Crystal record: In2Al2PSb2As (C2)

This crystal was derived from Ga2Al2PAs3 (Fmm2; itself made from AlAs by substitution) by replacing 66.7% of the As by Sb in an ordered pattern, then replacing Ga by In.

HSE06: hybrid DFT (our DFT code), gave the structure
r2SCAN: meta-GGA DFT (our DFT code), relaxed for itself
DD-RSH-CAM+SOC: dielectric-dependent hybrid DFT (our DFT code), at the HSE06 geometry

Computing times, on virtual CPUs of a shared AMD EPYC server
Method | k-points | One run
HSE06 (our DFT code) | 5×5×5 | 2.2 min on 4 CPUs
r2SCAN (our DFT code) | 5×5×5 | 89 s on 1 CPU
SCAN (GPAW) | 5×5×5 | not given
DD-RSH-CAM+SOC (our DFT code) | 3×3×3 | 4.4 min on 4 CPUs
One run is the wall time to compute the 8-atom cell from scratch, at fixed geometry with those k-points, plus any analysis of its bands, orbitals and charges, which differs between methods. One run of DD-RSH-CAM+SOC (our DFT code) leaves out the run for its permittivity.

The formation energy's elemental references include orthorhombic P. DD-RSH-CAM is a range-separated dielectric-dependent hybrid on PBE, with full exact exchange at short range and a share 1/ε∞ at long range. Its range is here the published mean, and isn't fitted. By the cell's electronic permittivity in r2SCAN, 1/ε∞ is 9.3%.

Property | Method and value
Band gap (eV) | HSE06 gives 1.52, r2SCAN gives 1.25, DD-RSH-CAM+SOC gives 1.37
Formation energy (eV/atom) | HSE06 gives −0.351, r2SCAN gives −0.363
Volume per atom (Å³) | HSE06 gives 27.81, r2SCAN gives 27.88
Harmonic-mean electron mass (m_e) | r2SCAN gives 0.095

In HSE06 the gap is direct. VdW-DF-cx in the program Quantum ESPRESSO disagrees on the band gap, giving 0.74 eV. PBEsol in our DFT code disagrees on the band gap, giving 0.76 eV. r2SCAN-L in the program VASP has no result, as it failed a test of convergence.

At 0 K, HSE06 finds no imaginary vibration at the zone centre.

The crystal is monoclinic (C2). Its primitive cell in POSCAR format:
In2Al2PSb2As
1.0
-3.024 3.0331 -6.0475
-3.0321 -3.042 -6.0475
-6.0562 -0.009 0
Al P In Sb As
2 1 2 2 1
Direct
0.4704 0.0338 0.9913
0.0338 0.4704 0.5045
0.3651 0.3651 0.6349
0.7424 0.2532 0.2799
0.2532 0.7424 0.7246
0.8655 0.8655 0.1345
0.6345 0.6345 0.8655
0.1351 0.1351 0.3649